Relaxed structures: Ba2SrTi3O9

A uniaxial stress strained Ba2SrTi3O9 along [001]. Positive strain is tensile. The atoms and the rest of the lattice relaxed, so that the only stress is the imposed one.

Ba2SrTi3O9 (Cmmm), -0.75% uniaxial strain along [001], relaxed in PBE (VASP):
{"group": "Cmmm", "cell": {"a": 5.664, "b": 16.976, "c": 3.964}, "sites": [["Ba", "4j", 0, 0.1668, 0.5], ["O", "2d", 0, 0, 0.5], ["O", "4e", 0.25, 0.25, 0], ["O", "4j", 0, 0.3363, 0.5], ["O", "8p", 0.2466, 0.4183, 0], ["Sr", "2c", 0, 0.5, 0.5], ["Ti", "2a", 0, 0, 0], ["Ti", "4i", 0, 0.335, 0]]}

Ba2SrTi3O9 (Cmmm), -1.5% uniaxial strain along [001], relaxed in PBE (VASP):
{"group": "Cmmm", "cell": {"a": 5.676, "b": 17.011, "c": 3.934}, "sites": [["Ba", "4j", 0, 0.1669, 0.5], ["O", "2d", 0, 0, 0.5], ["O", "4e", 0.25, 0.25, 0], ["O", "4j", 0, 0.3362, 0.5], ["O", "8p", 0.2464, 0.4184, 0], ["Sr", "2c", 0, 0.5, 0.5], ["Ti", "2a", 0, 0, 0], ["Ti", "4i", 0, 0.3351, 0]]}

Ba2SrTi3O9 (Cmmm), -2.25% uniaxial strain along [001], relaxed in PBE (VASP):
{"group": "Cmmm", "cell": {"a": 5.687, "b": 17.046, "c": 3.904}, "sites": [["Ba", "4j", 0, 0.1669, 0.5], ["O", "2d", 0, 0, 0.5], ["O", "4e", 0.25, 0.25, 0], ["O", "4j", 0, 0.336, 0.5], ["O", "8p", 0.2463, 0.4184, 0], ["Sr", "2c", 0, 0.5, 0.5], ["Ti", "2a", 0, 0, 0], ["Ti", "4i", 0, 0.3351, 0]]}

Ba2SrTi3O9 (Cmmm), -2.25% uniaxial strain along [001], other dimensions held, relaxed in PBE (VASP):
{"group": "Cmmm", "cell": {"a": 5.653, "b": 16.942, "c": 3.904}, "sites": [["Ba", "4j", 0, 0.1668, 0.5], ["O", "2d", 0, 0, 0.5], ["O", "4e", 0.25, 0.25, 0], ["O", "4j", 0, 0.3361, 0.5], ["O", "8p", 0.2463, 0.4184, 0], ["Sr", "2c", 0, 0.5, 0.5], ["Ti", "2a", 0, 0, 0], ["Ti", "4i", 0, 0.335, 0]]}
